Trigonal VHfNbS6 from first principles

The starting structure is that of HfS2 (P-3m1), with 1/3 of the Hf replaced by V and 1/3 of the Hf replaced by Nb in one ordered arrangement.

We optimised the atoms and lattice with plane-wave rev-vdW-DF2 in VASP, keeping the symmetry. We then ran r2SCAN+D3(BJ) (GPAW) and TASK (VASP) on the result.

Computing times, on virtual CPUs of a shared Intel Xeon server
Method | k-points | One run
rev-vdW-DF2 (VASP) | 7×7×7 | not given
r2SCAN+D3(BJ) (GPAW) | 7×7×7 | 12 min on 8 CPUs
TASK (VASP) | 7×7×7 | not given
HSE06+D3(BJ) (VASP) | 4×4×4 | not given
PBEsol+DMFT (w2dynamics) | 6×6×6 | not given
One run is the wall time to compute the 9-atom cell from scratch, at fixed geometry with those k-points, plus any analysis of its bands, orbitals and charges, which differs between methods. DMFT's k-points and times are for primitive cells, which can have fewer atoms, and one run covers its bands and all the iterations of its loop.

The formation energy's elemental references include the S8 molecule. TASK is a meta-GGA for band gaps, whose exchange depends strongly on the kinetic energy density, with LDA correlation. The density of states is a broadened average over interpolated bands, and can be 20% or more from the value at the Fermi level itself. The spins were started parallel, and another order may lie lower. The k-mesh alone can make changes of about 3% in the density of states, so its trend here is hardly resolved.

{"space_group": "R3 (No. 146, hexagonal axes)", "abc_angstrom": [5.915, 5.915, 17.277], "angles": [90, 90, 120], "sites": [["S", "9b", 0.3409, 0.0138, 0.2478], ["S", "9b", 0.3191, 0.3255, 0.0855], ["V", "3a", 0, 0, 0.9999], ["Nb", "3a", 0, 0, 0.3335], ["Hf", "3a", 0, 0, 0.6667]]}

Method | Formation energy (eV/atom) | Spin moment per atom (μB) | Volume per atom (Å³) | Density of states at E_F (states/eV per atom)
rev-vdW-DF2 | −1.266 | 0.18 | 19.39 | 0.54
r2SCAN+D3(BJ) | n/a | 0.22 | n/a | 0.40
TASK | n/a | 0.22 | n/a | 0.38

It has no band gap in rev-vdW-DF2. Dynamical mean-field theory (PBEsol+DMFT in w2dynamics; U = 3 eV and J = 0.48 eV on Nb d; U = 4.9 eV and J = 0.64 eV on V d; a static U of 3 eV on S p) describes the paramagnet at 600 K. Such results depend on U and J, and some true Mott insulators stay metals. The paramagnet is a metal whose quasiparticles are damped, so its mass enhancement is rough. It has a mass enhancement of 2.2 and unscreened d moments of up to 1.4 μB.